Crystal record: Rb2V5O13 (I4mm)

The starting structure is that of Cs2V5O13 (I4mm), with Cs replaced by Rb.

VASP relaxed the atoms and the lattice in PBE+U, with PBE PAW potentials (O, V_pv, Rb_sv), a 520 eV cutoff, Gaussian smearing of 0.05 eV, U = 3.25 eV on V d and 4×4×4 k-points along the computed cell's own vectors. r2SCAN was run once at that geometry, with no U, from the same starting spins. The spins are collinear and spin–orbit coupling is left out, so no moment has an orbital part. An atom's moment is the part within a sphere round it, so the atoms' moments needn't add up to the cell's. In a test, such moments on V to Ni lay typically 0.2 to 0.4 μB from measured ordered moments.

Computing times, on virtual CPUs of a shared Intel Xeon server
Method | k-points | Work | Runs | Total CPU time
PBE+U (VASP) | 4×4×4 | 1 cell of 20 atoms, relaxed | 3 | 59 min
r2SCAN (VASP) | 4×4×4 | 1 cell of 20 atoms, fixed geometry | 1 | 67 min
A total includes any relaxation, mostly from another method's geometry, and further runs for band edges, spin states, other properties or references, whose cells and meshes can differ.

The PBE+U formation energy is against the pure elements, each relaxed by the same method but with no U on V. It includes the fitted corrections of Wang et al. (2021) that the Materials Project uses: −0.687 eV for each O and −1.700 eV for each V. In a test on known compounds, such values lay typically 0.05 eV per atom from measured enthalpies, and over 0.18 in one case of ten. It doesn't show whether the crystal is stable against other compounds.

Net spin moment of the 20-atom cell: PBE+U gives 1.00 μB, r2SCAN gives 1.00 μB
Formation energy: PBE+U gives −2.405 eV/atom
Volume: PBE+U gives 18.32 Å³ per atom

In PBE+U the state given has parallel spins, and a gap at the computed k-points. Its spins started with sizes of 3 μB on V. The crystal was relaxed from a start with parallel spins. No other order was tried, so the true one is left open. The relaxation kept the symmetry of the atoms and their starting spins. Any distortions of under 0.02 Å were then averaged out.

The crystal is tetragonal (I4mm). Its 20-atom cell in extended XYZ format, in Å:
20
Lattice="-3.9884 3.9884 5.7573 3.9884 -3.9884 5.7573 3.9884 3.9884 -5.7573" pbc="T T T"
O 3.988 1.86 5.484
O 3.988 -1.86 5.484
O -1.86 3.988 5.484
O 1.768 1.768 7.257
O 1.349 -1.349 4.56
O 1.349 1.349 4.56
O 2.22 2.22 1.5
O 1.768 -1.768 7.257
O 2.639 2.639 -1.197
O -1.349 1.349 4.56
O -1.768 1.768 7.257
O 1.86 3.988 5.484
O 0 0 2.408
V -2.23 2.23 5.752
V 2.23 2.23 5.752
V 0 0 4.046
V 2.23 -2.23 5.752
V 1.759 1.759 -0.005
Rb 3.988 0 2.882
Rb 0 3.988 2.882

Spin moments in μB, in the same order of atoms:
PBE+U: 0.00 0.00 0.00 −0.01 −0.02 −0.02 −0.01 −0.01 −0.02 −0.02 −0.01 0.00 −0.11 0.05 0.05 0.98 0.05 0.05 0.00 0.00
r2SCAN: 0.00 0.00 0.00 −0.01 −0.02 −0.02 −0.01 −0.01 −0.02 −0.02 −0.01 0.00 −0.12 0.08 0.08 0.87 0.08 0.08 0.00 0.00